Relaxed structures: Sr2Au4GaAl3

One point defect at a time was put into Sr2Au4GaAl3: Ga-on-Al antisite (4-fold site); Sr vacancy. The perfect cell has 30 atoms. Its lattice was held, and the atoms relaxed.

Sr2Au4GaAl3 (P-4m2), relaxed in r2SCAN (VASP):
{"group": "P-4m2", "cell": {"a": 4.494, "c": 10.514}, "sites": [["Al", "1d", 0, 0, 0.5], ["Al", "2g", 0, 0.5, 0.1235], ["Au", "1a", 0, 0, 0], ["Au", "1b", 0.5, 0.5, 0], ["Au", "2g", 0, 0.5, 0.3682], ["Ga", "1c", 0.5, 0.5, 0.5], ["Sr", "2g", 0, 0.5, 0.7489]]}

Sr2Au4GaAl3 (P-4m2), relaxed in PBEsol (VASP):
{"group": "P-4m2", "cell": {"a": 4.461, "c": 10.469}, "sites": [["Al", "1d", 0, 0, 0.5], ["Al", "2g", 0, 0.5, 0.125], ["Au", "1a", 0, 0, 0], ["Au", "1b", 0.5, 0.5, 0], ["Au", "2g", 0, 0.5, 0.3683], ["Ga", "1c", 0.5, 0.5, 0.5], ["Sr", "2g", 0, 0.5, 0.7486]]}

A neutral Ga-on-Al antisite (4-fold site) in Sr2Au4GaAl3 (P-4m2), 30-atom cell, relaxed in r2SCAN (VASP):
{"group": "C222", "cell": {"a": 6.356, "b": 19.068, "c": 10.514}, "sites": [["Al", "4h", 0, 0.3274, 0.5], ["Al", "4k", 0.25, 0.25, 0.1105], ["Al", "8l", 0.2492, 0.4198, 0.8708], ["Au", "2a", 0, 0, 0], ["Au", "2b", 0, 0.5, 0], ["Au", "4g", 0, 0.1606, 0], ["Au", "4g", 0, 0.3393, 0], ["Au", "4k", 0.25, 0.25, 0.3555], ["Au", "8l", 0.2469, 0.4127, 0.627], ["Ga", "2c", 0, 0.5, 0.5], ["Ga", "2d", 0, 0, 0.5], ["Ga", "4h", 0, 0.1729, 0.5], ["Sr", "4k", 0.25, 0.25, 0.7566], ["Sr", "8l", 0.2477, 0.0835, 0.2564]]}

A neutral Ga-on-Al antisite (4-fold site) in Sr2Au4GaAl3 (P-4m2), 30-atom cell, relaxed in PBEsol (VASP):
{"group": "C222", "cell": {"a": 6.308, "b": 18.925, "c": 10.469}, "sites": [["Al", "4h", 0, 0.3274, 0.5], ["Al", "4k", 0.25, 0.25, 0.1105], ["Al", "8l", 0.2492, 0.4201, 0.8686], ["Au", "2a", 0, 0, 0], ["Au", "2b", 0, 0.5, 0], ["Au", "4g", 0, 0.1598, 0], ["Au", "4g", 0, 0.3401, 0], ["Au", "4k", 0.25, 0.25, 0.3551], ["Au", "8l", 0.2474, 0.4128, 0.6262], ["Ga", "2c", 0, 0.5, 0.5], ["Ga", "2d", 0, 0, 0.5], ["Ga", "4h", 0, 0.1727, 0.5], ["Sr", "4k", 0.25, 0.25, 0.7567], ["Sr", "8l", 0.2478, 0.0836, 0.2568]]}

A neutral Sr vacancy in Sr2Au4GaAl3 (P-4m2), 30-atom cell, relaxed in r2SCAN (VASP):
29
Lattice="4.4944 4.4944 0 -8.9887 4.4944 0 0 0 10.5137" pbc="T T T"
Au -0.073 0.036 0.021
Au -2.213 2.174 0.02
Au 2.213 2.32 0.02
Au 0.073 4.458 0.021
Al -2.181 4.427 1.27
Al -6.808 4.562 1.27
Al 2.247 4.494 1.461
Sr -4.51 2.261 2.627
Sr -4.479 6.728 2.627
Au -6.698 4.463 3.819
Au -2.29 4.526 3.819
Au 2.247 4.494 3.986
Ga -2.228 2.309 5.206
Al -0.07 4.443 5.186
Al -8.919 4.546 5.186
Ga -6.76 6.68 5.206
Al -4.494 4.494 5.264
Ga -2.247 6.742 5.262
Au 0 2.247 6.632
Au -4.485 6.743 6.666
Au -0.01 6.74 6.666
Sr 2.247 4.494 7.792
Sr -6.74 4.494 7.898
Sr -2.249 4.495 7.898
Al 0 2.247 9.203
Al 0.022 6.717 9.257
Al -4.517 6.767 9.257
Au -4.494 4.494 10.502
Au -2.247 6.742 10.508

A neutral Sr vacancy in Sr2Au4GaAl3 (P-4m2), 30-atom cell, relaxed in PBEsol (VASP):
29
Lattice="4.4606 4.4606 0 -8.9211 4.4606 0 0 0 10.469" pbc="T T T"
Au -2.197 2.155 0.012
Au 2.197 2.306 0.012
Au 0.075 4.425 0.015
Au 4.385 4.496 0.015
Au -2.23 6.691 0
Al -2.161 4.39 1.275
Al -6.76 4.531 1.275
Al 2.23 4.461 1.465
Sr -4.478 2.247 2.615
Sr -4.443 6.674 2.615
Au -6.645 4.427 3.805
Au -2.276 4.494 3.805
Au 2.23 4.461 3.973
Ga -2.221 2.292 5.19
Al -0.068 4.426 5.172
Al -8.853 4.496 5.172
Al -4.461 4.461 5.247
Ga -6.7 6.629 5.19
Ga -2.23 6.691 5.242
Au 0 2.23 6.594
Au -4.45 6.693 6.639
Au -0.01 6.689 6.639
Sr 2.23 4.461 7.76
Sr -6.689 4.46 7.865
Sr -2.232 4.461 7.865
Al 0 2.23 9.142
Al -4.48 6.713 9.203
Al 0.02 6.669 9.203
Au -4.461 4.461 10.465
